Monoclinic Hf3Ti2CrN6 from first principles

This crystal was derived from Hf3Ti2MoN6 (Pm; itself made from TiN by substitution) by replacing Mo by Cr.

How was it computed?
VASP relaxed the cell in PBEsol, with PBE PAW potentials (N, Ti_sv, Cr_pv, Hf_pv), a 520 eV cutoff, Gaussian smearing of 0.1 eV. That geometry also served for the hybrid HSEsol (VASP). A copy was also relaxed with the machine-learned potential PET-OMat-S.

Computing times, on virtual CPUs of a shared Intel Xeon server
Method | k-points | One run
PBEsol (VASP) | 6×10×4 | 4.5 min on 8 CPUs
r2SCAN (VASP) | 6×10×4 | 11 min on 16 CPUs
HSEsol (VASP) | 3×6×3 | 59 min on 16 CPUs
PET-OMat-S | n/a | under 1 s on 1 CPU
One run is the wall time to compute the 12-atom cell from scratch, at fixed geometry with those k-points, plus any analysis of its bands, orbitals and charges, which differs between methods.

The density of states is a broadened average over interpolated bands, and can be 20% or more from the value at the Fermi level itself. The spins were started parallel, and another order may lie lower. A review of the runs doubts the spin moment per atom, formation energy and density of states from r2SCAN (VASP), as the run may have ended in a false, metastable or unconverged electronic or spin state.

Where are the atoms?
The crystal is monoclinic (Pm). Its primitive cell in extended XYZ format, in Å:
12
Lattice="-0.0099 5.3518 0 0 0 3.084 7.4452 0.0047 0" pbc="T T T"
N 1.152 3.548 0
N 3.701 0.009 0
N 6.282 1.785 0
N 1.173 0.902 1.542
N 3.686 2.679 1.542
N 6.307 4.482 1.542
Ti 2.471 1.789 0
Ti 0.071 2.602 1.542
Cr 7.411 0.037 0
Hf 5.003 3.574 0
Hf 2.362 4.473 1.542
Hf 5.001 0.909 1.542

What is known of its stability?
At 0 K, PET-OMat-S finds no imaginary vibration in a supercell of 48 atoms.

What does the calculation predict?
Property | Method and value
Formation energy (eV/atom) | PBEsol gives −1.699, PET-OMat-S gives −1.548
Spin moment per atom (μB) | PBEsol gives 0.15, HSEsol gives 0.20
Volume per atom (Å³) | PBEsol gives 10.24, PET-OMat-S gives 10.58
Bulk modulus (GPa) | PET-OMat-S gives 238
Density of states within 0.4 eV of E_F (states/eV per atom) | PBEsol gives 0.39

It has no band gap in PBEsol, and the states at the Fermi level are mainly Ti d and Cr d.